Relaxed structures: ZrIrGa5

One point defect at a time was put into ZrIrGa5: Ir-on-Ga antisite (12-fold site); Ir-on-Ga antisite (11-fold site); Ir vacancy. The perfect cell has 28 atoms. Its lattice was held, and the atoms relaxed.

ZrIrGa5 (P4/mmm), relaxed in LDA (GPAW):
{"group": "P4/mmm", "cell": {"a": 4.175, "c": 6.595}, "sites": [["Ga", "1c", 0.5, 0.5, 0], ["Ga", "4i", 0, 0.5, 0.2925], ["Ir", "1b", 0, 0, 0.5], ["Zr", "1a", 0, 0, 0]]}

ZrIrGa5 (P4/mmm), relaxed in r2SCAN+SOC (our DFT code):
{"group": "P4/mmm", "cell": {"a": 4.229, "c": 6.677}, "sites": [["Ga", "1c", 0.5, 0.5, 0], ["Ga", "4i", 0, 0.5, 0.2951], ["Ir", "1b", 0, 0, 0.5], ["Zr", "1a", 0, 0, 0]]}

A neutral Ir-on-Ga antisite (12-fold site) in ZrIrGa5 (P4/mmm), 28-atom cell, relaxed in r2SCAN (our DFT code):
{"group": "I4/mmm", "cell": {"a": 8.457, "c": 13.354}, "sites": [["Ga", "2a", 0, 0, 0], ["Ga", "4c", 0, 0.5, 0], ["Ga", "16n", 0, 0.2319, 0.3594], ["Ga", "16n", 0, 0.2557, 0.1513], ["Ir", "2b", 0, 0, 0.5], ["Ir", "8f", 0.25, 0.25, 0.25], ["Zr", "8h", 0.2362, 0.2362, 0]]}

A neutral Ir-on-Ga antisite (12-fold site) in ZrIrGa5 (P4/mmm), 28-atom cell, relaxed in PBEsol (our DFT code):
{"group": "I4/mmm", "cell": {"a": 8.422, "c": 13.276}, "sites": [["Ga", "2b", 0, 0, 0.5], ["Ga", "4c", 0, 0.5, 0], ["Ga", "16n", 0, 0.2326, 0.1399], ["Ga", "16n", 0, 0.2554, 0.3495], ["Ir", "2a", 0, 0, 0], ["Ir", "8f", 0.25, 0.25, 0.25], ["Zr", "8h", 0.2366, 0.2366, 0.5]]}

A neutral Ir-on-Ga antisite (11-fold site) in ZrIrGa5 (P4/mmm), 28-atom cell, relaxed in r2SCAN (our DFT code):
28
Lattice="0 8.4568 0 -8.4568 0 0 4.2284 4.2284 6.6772" pbc="T T T"
Zr -4.228 4.294 0.022
Ga -6.329 6.343 0.038
Ga -2.128 6.343 0.038
Zr -4.228 8.391 0.022
Ir 0 2.114 1.622
Ga -4.228 2.114 1.878
Ga -6.479 3.96 2.037
Ga -1.978 3.96 2.037
Ga -4.228 6.343 1.958
Ga -6.479 8.725 2.037
Ga -1.978 8.725 2.037
Ga 0 6.343 2.053
Ir -4.228 4.206 3.248
Ir -4.228 8.48 3.248
Ir 0 4.32 3.525
Ir 0 8.365 3.525
Ga 0 10.571 4.504
Ga -4.228 6.343 4.627
Ga -4.228 10.571 4.623
Ga -2.173 4.285 4.733
Ga 2.173 4.285 4.733
Ga -2.173 8.401 4.733
Ga 2.173 8.401 4.733
Ga 0 6.343 4.856
Ga -2.238 6.343 6.655
Ga 2.238 6.343 6.655
Zr -4.228 8.614 6.652
Zr -4.228 12.528 6.652

A neutral Ir-on-Ga antisite (11-fold site) in ZrIrGa5 (P4/mmm), 28-atom cell, relaxed in PBEsol (our DFT code):
28
Lattice="0 8.4225 0 -8.4225 0 0 4.2112 4.2112 6.6379" pbc="T T T"
Zr -4.211 4.276 0.021
Ga -6.302 6.317 0.041
Ga -2.121 6.317 0.041
Zr -4.211 8.358 0.021
Ir 0 2.106 1.624
Ga -4.211 2.106 1.859
Ga -4.211 6.317 1.942
Ga -6.442 3.948 2.011
Ga -1.981 3.948 2.011
Ga 0 6.317 2.028
Ga -6.442 8.685 2.011
Ga -1.981 8.685 2.011
Ir -4.211 4.19 3.236
Ir -4.211 8.444 3.236
Ir 0 4.3 3.491
Ir 0 8.334 3.491
Ga 0 10.528 4.494
Ga -4.211 6.317 4.616
Ga -4.211 10.528 4.607
Ga -2.158 4.261 4.714
Ga 2.158 4.261 4.714
Ga -2.158 8.373 4.714
Ga 2.158 8.373 4.714
Ga 0 6.317 4.832
Ga -2.229 6.317 6.612
Ga 2.229 6.317 6.612
Zr -4.211 8.576 6.614
Zr -4.211 12.48 6.614

A neutral Ir vacancy in ZrIrGa5 (P4/mmm), 28-atom cell, relaxed in r2SCAN (our DFT code):
{"group": "I4/mmm", "cell": {"a": 8.457, "c": 13.354}, "sites": [["Ga", "8f", 0.25, 0.25, 0.25], ["Ga", "16n", 0, 0.2348, 0.0964], ["Ga", "16n", 0, 0.2526, 0.3966], ["Ir", "2b", 0, 0, 0.5], ["Ir", "4c", 0, 0.5, 0], ["Zr", "4d", 0, 0.5, 0.25], ["Zr", "4e", 0, 0, 0.2497]]}

A neutral Ir vacancy in ZrIrGa5 (P4/mmm), 28-atom cell, relaxed in PBEsol (our DFT code):
{"group": "I4/mmm", "cell": {"a": 8.422, "c": 13.276}, "sites": [["Ga", "8f", 0.25, 0.25, 0.25], ["Ga", "16n", 0, 0.2349, 0.0971], ["Ga", "16n", 0, 0.2526, 0.3959], ["Ir", "2b", 0, 0, 0.5], ["Ir", "4c", 0, 0.5, 0], ["Zr", "4d", 0, 0.5, 0.25], ["Zr", "4e", 0, 0, 0.25]]}

A neutral Ir vacancy in ZrIrGa5 (P4/mmm), 28-atom cell, relaxed in LDA (GPAW):
{"group": "I4/mmm", "cell": {"a": 8.35, "c": 13.189}, "sites": [["Ga", "8f", 0.25, 0.25, 0.25], ["Ga", "16n", 0, 0.235, 0.0974], ["Ga", "16n", 0, 0.2525, 0.3954], ["Ir", "2b", 0, 0, 0.5], ["Ir", "4c", 0, 0.5, 0], ["Zr", "4d", 0, 0.5, 0.25], ["Zr", "4e", 0, 0, 0.2497]]}

A neutral Ir vacancy in ZrIrGa5 (P4/mmm), 28-atom cell, relaxed in r2SCAN+SOC (our DFT code):
{"group": "I4/mmm", "cell": {"a": 8.457, "c": 13.353}, "sites": [["Ga", "8f", 0.25, 0.25, 0.25], ["Ga", "16n", 0, 0.2347, 0.0964], ["Ga", "16n", 0, 0.2526, 0.3967], ["Ir", "2b", 0, 0, 0.5], ["Ir", "4c", 0, 0.5, 0], ["Zr", "4d", 0, 0.5, 0.25], ["Zr", "4e", 0, 0, 0.2498]]}
